Relaxed structures: Rb2ZrBr6

In Rb2ZrBr6, every Rb atom was replaced by Na or Cs. Each began in the structure of Rb2ZrBr6, and the atoms and the lattice relaxed within its symmetry.

Rb2ZrBr6 (Fm-3m), relaxed in r2SCAN (our DFT code):
{"group": "Fm-3m", "cell": {"a": 10.77}, "sites": [["Br", "24e", 0, 0, 0.2445], ["Rb", "8c", 0.25, 0.25, 0.25], ["Zr", "4a", 0, 0, 0]]}

Rb2ZrBr6 (Fm-3m), relaxed in r2SCAN+D3(BJ) (our DFT code):
{"group": "Fm-3m", "cell": {"a": 10.633}, "sites": [["Br", "24e", 0, 0, 0.247], ["Rb", "8c", 0.25, 0.25, 0.25], ["Zr", "4a", 0, 0, 0]]}

Rb2ZrBr6 (Fm-3m), relaxed in rev-vdW-DF2 (CP2K):
{"group": "Fm-3m", "cell": {"a": 10.669}, "sites": [["Br", "24e", 0, 0, 0.2473], ["Rb", "8c", 0.25, 0.25, 0.25], ["Zr", "4a", 0, 0, 0]]}

Na2ZrBr6 (Fm-3m), unstable to distortion according to a learned potential, relaxed in PBEsol (our DFT code):
{"group": "Fm-3m", "cell": {"a": 10.361}, "sites": [["Br", "24e", 0, 0, 0.2514], ["Na", "8c", 0.25, 0.25, 0.25], ["Zr", "4a", 0, 0, 0]]}

Na2ZrBr6 (Fm-3m), unstable to distortion according to a learned potential, relaxed in r2SCAN+D3(BJ) (our DFT code):
{"group": "Fm-3m", "cell": {"a": 10.407}, "sites": [["Br", "24e", 0, 0, 0.2513], ["Na", "8c", 0.25, 0.25, 0.25], ["Zr", "4a", 0, 0, 0]]}

Na2ZrBr6 (Fm-3m), unstable to distortion according to a learned potential, relaxed in rev-vdW-DF2 (CP2K):
{"group": "Fm-3m", "cell": {"a": 10.427}, "sites": [["Br", "24e", 0, 0, 0.2517], ["Na", "8c", 0.25, 0.25, 0.25], ["Zr", "4a", 0, 0, 0]]}

Cs2ZrBr6 (Fm-3m), relaxed in r2SCAN (our DFT code):
{"group": "Fm-3m", "cell": {"a": 10.993}, "sites": [["Br", "24e", 0, 0, 0.2401], ["Cs", "8c", 0.25, 0.25, 0.25], ["Zr", "4a", 0, 0, 0]]}

Cs2ZrBr6 (Fm-3m), relaxed in r2SCAN+D3(BJ) (our DFT code):
{"group": "Fm-3m", "cell": {"a": 10.843}, "sites": [["Br", "24e", 0, 0, 0.2429], ["Cs", "8c", 0.25, 0.25, 0.25], ["Zr", "4a", 0, 0, 0]]}

Cs2ZrBr6 (Fm-3m), relaxed in rev-vdW-DF2 (CP2K):
{"group": "Fm-3m", "cell": {"a": 10.844}, "sites": [["Br", "24e", 0, 0, 0.2439], ["Cs", "8c", 0.25, 0.25, 0.25], ["Zr", "4a", 0, 0, 0]]}

Cs2ZrBr6 (Fm-3m), held on the lattice of Rb2ZrBr6, relaxed in r2SCAN (our DFT code):
{"group": "Fm-3m", "cell": {"a": 10.77}, "sites": [["Br", "24e", 0, 0, 0.2443], ["Cs", "8c", 0.25, 0.25, 0.25], ["Zr", "4a", 0, 0, 0]]}

Cs2ZrBr6 (Fm-3m), held on the lattice of Rb2ZrBr6, relaxed in PBEsol (our DFT code):
{"group": "Fm-3m", "cell": {"a": 10.616}, "sites": [["Br", "24e", 0, 0, 0.2461], ["Cs", "8c", 0.25, 0.25, 0.25], ["Zr", "4a", 0, 0, 0]]}

Cs2ZrBr6 (Fm-3m), held on the lattice of Rb2ZrBr6, relaxed in r2SCAN+D3(BJ) (our DFT code):
{"group": "Fm-3m", "cell": {"a": 10.633}, "sites": [["Br", "24e", 0, 0, 0.2469], ["Cs", "8c", 0.25, 0.25, 0.25], ["Zr", "4a", 0, 0, 0]]}

Cs2ZrBr6 (Fm-3m), held on the lattice of Rb2ZrBr6, relaxed in rev-vdW-DF2 (CP2K):
{"group": "Fm-3m", "cell": {"a": 10.67}, "sites": [["Br", "24e", 0, 0, 0.2471], ["Cs", "8c", 0.25, 0.25, 0.25], ["Zr", "4a", 0, 0, 0]]}
